AuAlPt2Br12 (P-1)

AuAlPt2Br12 was modelled from CuAlPt2F12 (P-1; itself made from ZnPtF6 by substitution) by replacing Cu by Au, then replacing F by Br.

We optimised the atoms and lattice with plane-wave r2SCAN in VASP, keeping the symmetry. We then ran the hybrid HSEsol (VASP) on the result. For comparison we relaxed it with PBEsol (GPAW).

Computing times, on virtual CPUs of a shared AMD EPYC server
Method | k-points | One run
r2SCAN (VASP) | 5×5×2 | not given
r2SCAN (GPAW) | 5×5×2 | 47 min on 8 CPUs
PBEsol (GPAW) | 5×5×2 | 4.4 min on 8 CPUs
rSCAN (Quantum ESPRESSO) | 5×5×2 | not given
HSEsol (VASP) | 3×3×1 | not given
One run is the wall time to compute the 16-atom cell from scratch, at fixed geometry with those k-points, plus any analysis of its bands, orbitals and charges, which differs between methods.

Spin-orbit coupling is left out of the properties listed below, though the crystal holds Pt. The formation energy's elemental references include the Br2 molecule.

The crystal is triclinic (P-1). Its primitive cell in POSCAR format:
AuAlPt2Br12
1.0
6.4382 -0.1178 -0.7073
-3.3218 6.1358 0.0618
-1.2115 -3.779 11.8136
Br Al Au Pt
12 1 1 2
Direct
0.4109 0.8003 0.3413
0.6428 0.7305 0.6016
0.813 0.2881 0.2873
0.3572 0.2695 0.3984
0.5891 0.1997 0.6587
0.187 0.7119 0.7127
0.7308 0.731 0.8857
0.3171 0.7498 0.0374
0.1266 0.2364 0.8128
0.6829 0.2502 0.9626
0.2692 0.269 0.1143
0.8734 0.7636 0.1872
0.5 0.5 0
0 0.5 0.5
0.6509 0.9801 0.775
0.3491 0.0199 0.225

Method | Band gap (eV) | Formation energy (eV/atom) | Volume per atom (Å³) | Harmonic-mean electron mass (m_e)
r2SCAN | 0.82 | −0.576 | 28.09 | 0.975
HSEsol | 1.55 | n/a | n/a | n/a
PBEsol | 0.57 | −0.520 | 26.82 | 0.754

In r2SCAN the valence edge is mainly Br p and Pt d; the conduction edge is mainly Pt d and Br p. Local-orbital PBEsol in the program CP2K has no result, as its relaxation didn't settle in 14 steps. The machine-learned potential SevenNet-l3i5 has no result, as it relaxes the crystal to another structure.